Crystal record: Ta2NbWSe6 (R3)

This crystal was built from Nb3WO6 (R3; itself made from V3MoO6 by substitution) by replacing 66.7% of the Nb by Ta in an ordered pattern, then replacing O by Se.

How was it computed?
Structure relaxed by PBEsol in our DFT code. Relaxed separately: the hybrid HSE06 (our DFT code), the machine-learned potential PET-OMAD-S and r2SCAN (our DFT code).

Computing times, on virtual CPUs of a shared AMD EPYC server
Method | k-points | One run
PBEsol (our DFT code) | 7×7×7 | 1.7 min on 1 CPU
r2SCAN (our DFT code) | 7×7×7 | 2.1 min on 1 CPU
TM (VASP) | 7×7×7 | not given
HSE06 (our DFT code) | 7×7×7 | 1.9 min on 12 CPUs
PET-OMAD-S | n/a | under 1 s on 1 CPU
One run is the wall time to compute the 10-atom cell from scratch, at fixed geometry with those k-points, plus any analysis of its bands, orbitals and charges, which differs between methods.

A machine-learned potential finds that this structure, once disturbed, distorts and gains at least 36 meV per atom. HSE06 tends to make a metal's bands too wide and its moments too large, so a GGA is often nearer to measurement. The density of states is a broadened average over interpolated bands, and can be 20% or more from the value at the Fermi level itself.

Where are the atoms?
The crystal is trigonal, R3 (No. 146, hexagonal axes), with a = 5.995 Å, c = 19.011 Å. Its sites are Se 9b (0.3236, 0.3349, 0.0845), 9b (0.3510, 0.0005, 0.2487); Nb 3a (0, 0, 0.3307); Ta 3a (0, 0, 0.1701), 3a (0, 0, 0.6690); W 3a (0, 0, 0.8306).

What does the calculation predict?
Property | PBEsol | HSE06 | PET-OMAD-S | r2SCAN
Formation energy (eV/atom) | −0.510 | −0.531 | n/a | −0.559
Volume per atom (Å³) | 19.72 | 19.94 | 19.55 | 20.56
Density of states at E_F (states/eV per atom) | 0.65 | 0.54 | n/a | 0.66
Highest phonon at Γ (cm⁻¹) | 275 | n/a | 283 | 257

It has no band gap in PBEsol, and the states at the Fermi level are mainly Ta d, Se p, W d and Nb d. It has none in HSE06 either.

What is known of its stability?
At 0 K, PBEsol finds it unstable against strain.